Relaxed structures: Cd3HgSSe3

In Cd3HgSSe3, every Cd atom was replaced by Mg, Zn or Pb. Each began in the structure of Cd3HgSSe3, and the atoms and the lattice relaxed within its symmetry.

Cd3HgSSe3 (Pm), relaxed in HSE06 (VASP):
{"group": "Pm", "cell": {"a": 7.029, "b": 4.311, "c": 7.465, "beta": 90.02}, "sites": [["Cd", "1a", 0.006, 0, 0.6586], ["Cd", "1b", 0.006, 0.5, 0.1754], ["Cd", "1b", 0.5025, 0.5, 0.833], ["Hg", "1a", 0.486, 0, 0.3326], ["S", "1a", 0.1197, 0, 0.3322], ["Se", "1a", 0.6266, 0, 0.6644], ["Se", "1b", 0.1244, 0.5, 0.8351], ["Se", "1b", 0.6253, 0.5, 0.1686]]}

Cd3HgSSe3 (Pm), relaxed in PBEsol (VASP):
{"group": "Pm", "cell": {"a": 6.976, "b": 4.272, "c": 7.392, "beta": 90.03}, "sites": [["Cd", "1a", 0.0062, 0, 0.6582], ["Cd", "1b", 0.006, 0.5, 0.1754], ["Cd", "1b", 0.5026, 0.5, 0.8333], ["Hg", "1a", 0.4844, 0, 0.3328], ["S", "1a", 0.1186, 0, 0.3318], ["Se", "1a", 0.6275, 0, 0.6649], ["Se", "1b", 0.1249, 0.5, 0.835], ["Se", "1b", 0.6263, 0.5, 0.1686]]}

Cd3HgSSe3 (Pm), relaxed in r2SCAN (VASP):
{"group": "Pm", "cell": {"a": 7.031, "b": 4.308, "c": 7.452, "beta": 90.02}, "sites": [["Cd", "1a", 0.006, 0, 0.6585], ["Cd", "1b", 0.0062, 0.5, 0.1751], ["Cd", "1b", 0.5025, 0.5, 0.8332], ["Hg", "1a", 0.4847, 0, 0.3328], ["S", "1a", 0.1184, 0, 0.3319], ["Se", "1a", 0.6274, 0, 0.6652], ["Se", "1b", 0.1249, 0.5, 0.8348], ["Se", "1b", 0.6264, 0.5, 0.1685]]}

Cd3HgSSe3 (Pm), relaxed in LDA (SIESTA):
{"group": "Pm", "cell": {"a": 6.945, "b": 4.248, "c": 7.344, "beta": 90.04}, "sites": [["Cd", "1a", 0.0069, 0, 0.6576], ["Cd", "1b", 0.006, 0.5, 0.1751], ["Cd", "1b", 0.5038, 0.5, 0.8338], ["Hg", "1a", 0.481, 0, 0.3332], ["S", "1a", 0.1169, 0, 0.3311], ["Se", "1a", 0.6287, 0, 0.6653], ["Se", "1b", 0.1263, 0.5, 0.8347], ["Se", "1b", 0.627, 0.5, 0.1692]]}

Mg3HgSSe3 (Pm), relaxed in r2SCAN (VASP):
{"group": "Pm", "cell": {"a": 6.839, "b": 4.208, "c": 7.247, "beta": 90.03}, "sites": [["Hg", "1a", 0.4839, 0, 0.665], ["Mg", "1a", 0.0077, 0, 0.3406], ["Mg", "1b", 0.0101, 0.5, 0.8255], ["Mg", "1b", 0.4999, 0.5, 0.1691], ["S", "1a", 0.106, 0, 0.6677], ["Se", "1a", 0.6308, 0, 0.3246], ["Se", "1b", 0.1255, 0.5, 0.1669], ["Se", "1b", 0.6326, 0.5, 0.8406]]}

Mg3HgSSe3 (Pm), relaxed in LDA (SIESTA):
{"group": "Pm", "cell": {"a": 6.792, "b": 4.205, "c": 7.203, "beta": 90.04}, "sites": [["Hg", "1a", 0.4816, 0, 0.3348], ["Mg", "1a", 0.0086, 0, 0.6586], ["Mg", "1b", 0.0106, 0.5, 0.1745], ["Mg", "1b", 0.5012, 0.5, 0.8313], ["S", "1a", 0.1079, 0, 0.3309], ["Se", "1a", 0.6305, 0, 0.6744], ["Se", "1b", 0.1247, 0.5, 0.8325], ["Se", "1b", 0.6313, 0.5, 0.1629]]}

Zn3HgSSe3 (Pm), relaxed in r2SCAN (VASP):
{"group": "Pm", "cell": {"a": 6.676, "b": 4.02, "c": 6.997, "beta": 90.03}, "sites": [["Hg", "1a", 0.4772, 0, 0.6627], ["S", "1a", 0.0967, 0, 0.6657], ["Se", "1a", 0.6369, 0, 0.3188], ["Se", "1b", 0.1331, 0.5, 0.1666], ["Se", "1b", 0.6398, 0.5, 0.8504], ["Zn", "1a", 0.0062, 0, 0.3377], ["Zn", "1b", 0.0051, 0.5, 0.8288], ["Zn", "1b", 0.5017, 0.5, 0.1692]]}

Zn3HgSSe3 (Pm), relaxed in LDA (SIESTA):
{"group": "Pm", "cell": {"a": 6.628, "b": 3.987, "c": 6.937, "beta": 90.04}, "sites": [["Hg", "1a", 0.4733, 0, 0.6627], ["S", "1a", 0.0969, 0, 0.6664], ["Se", "1a", 0.6371, 0, 0.3202], ["Se", "1b", 0.1333, 0.5, 0.1669], ["Se", "1b", 0.6395, 0.5, 0.8476], ["Zn", "1a", 0.007, 0, 0.3385], ["Zn", "1b", 0.0068, 0.5, 0.8294], ["Zn", "1b", 0.5027, 0.5, 0.1684]]}

Pb3HgSSe3 (Pm), unstable to distortion according to a learned potential, relaxed in PBEsol (VASP):
{"group": "Pm", "cell": {"a": 6.16, "b": 4.572, "c": 9.15, "beta": 90.12}, "sites": [["Hg", "1a", 0.5009, 0, 0.6661], ["Pb", "1a", 0.0631, 0, 0.351], ["Pb", "1b", 0.0623, 0.5, 0.8258], ["Pb", "1b", 0.5564, 0.5, 0.1669], ["S", "1a", 0.074, 0, 0.6582], ["Se", "1a", 0.5759, 0, 0.366], ["Se", "1b", 0.0751, 0.5, 0.1567], ["Se", "1b", 0.5888, 0.5, 0.8093]]}

Pb3HgSSe3 (Pm), unstable to distortion according to a learned potential, relaxed in r2SCAN (VASP):
{"group": "Pm", "cell": {"a": 6.286, "b": 4.512, "c": 9.436, "beta": 90.28}, "sites": [["Hg", "1a", 0.5007, 0, 0.6649], ["Pb", "1a", 0.0558, 0, 0.353], ["Pb", "1b", 0.0589, 0.5, 0.8254], ["Pb", "1b", 0.5453, 0.5, 0.1701], ["S", "1a", 0.0823, 0, 0.6563], ["Se", "1a", 0.5758, 0, 0.3669], ["Se", "1b", 0.0804, 0.5, 0.1583], ["Se", "1b", 0.5975, 0.5, 0.8052]]}

Pb3HgSSe3 (Pm), unstable to distortion according to a learned potential, relaxed in LDA (SIESTA):
{"group": "Pm", "cell": {"a": 6.109, "b": 4.587, "c": 9.091, "beta": 90.09}, "sites": [["Hg", "1a", 0.5046, 0, 0.6646], ["Pb", "1a", 0.0655, 0, 0.3515], ["Pb", "1b", 0.0636, 0.5, 0.8268], ["Pb", "1b", 0.5609, 0.5, 0.1642], ["S", "1a", 0.0711, 0, 0.659], ["Se", "1a", 0.5753, 0, 0.3654], ["Se", "1b", 0.072, 0.5, 0.1564], ["Se", "1b", 0.5834, 0.5, 0.8121]]}

Pb3HgSSe3 (Pm), held on the lattice of Cd3HgSSe3, relaxed in HSE06 (VASP):
{"group": "Pm", "cell": {"a": 7.029, "b": 4.311, "c": 7.465, "beta": 90.02}, "sites": [["Hg", "1a", 0.5926, 0, 0.2317], ["Pb", "1a", 0.8647, 0, 0.6094], ["Pb", "1b", 0.1899, 0.5, 0.3899], ["Pb", "1b", 0.3713, 0.5, 0.8838], ["S", "1a", 0.2498, 0, 0.1554], ["Se", "1a", 0.4599, 0, 0.6357], ["Se", "1b", 0.7919, 0.5, 0.2666], ["Se", "1b", 0.9766, 0.5, 0.8275]]}

Pb3HgSSe3 (Pm), held on the lattice of Cd3HgSSe3, relaxed in PBEsol (VASP):
{"group": "Pm", "cell": {"a": 6.976, "b": 4.272, "c": 7.392, "beta": 90.03}, "sites": [["Hg", "1a", 0.59, 0, 0.2283], ["Pb", "1a", 0.856, 0, 0.5885], ["Pb", "1b", 0.2067, 0.5, 0.4212], ["Pb", "1b", 0.3694, 0.5, 0.9089], ["S", "1a", 0.2406, 0, 0.1613], ["Se", "1a", 0.4518, 0, 0.6409], ["Se", "1b", 0.8022, 0.5, 0.2394], ["Se", "1b", 0.9799, 0.5, 0.8114]]}

Pb3HgSSe3 (Pm), held on the lattice of Cd3HgSSe3, relaxed in r2SCAN (VASP):
{"group": "Pm", "cell": {"a": 7.031, "b": 4.308, "c": 7.452, "beta": 90.02}, "sites": [["Hg", "1a", 0.5941, 0, 0.2226], ["Pb", "1a", 0.8613, 0, 0.6044], ["Pb", "1b", 0.1961, 0.5, 0.3982], ["Pb", "1b", 0.3706, 0.5, 0.8899], ["S", "1a", 0.2468, 0, 0.1574], ["Se", "1a", 0.4573, 0, 0.6377], ["Se", "1b", 0.7944, 0.5, 0.2645], ["Se", "1b", 0.9759, 0.5, 0.8253]]}

Pb3HgSSe3 (Pm), held on the lattice of Cd3HgSSe3, relaxed in LDA (SIESTA):
{"group": "Pm", "cell": {"a": 6.946, "b": 4.248, "c": 7.345, "beta": 90.04}, "sites": [["Hg", "1a", 0.5773, 0, 0.2537], ["Pb", "1a", 0.8675, 0, 0.5945], ["Pb", "1b", 0.1928, 0.5, 0.4089], ["Pb", "1b", 0.3873, 0.5, 0.9073], ["S", "1a", 0.2341, 0, 0.1501], ["Se", "1a", 0.4563, 0, 0.636], ["Se", "1b", 0.797, 0.5, 0.2273], ["Se", "1b", 0.9842, 0.5, 0.8222]]}
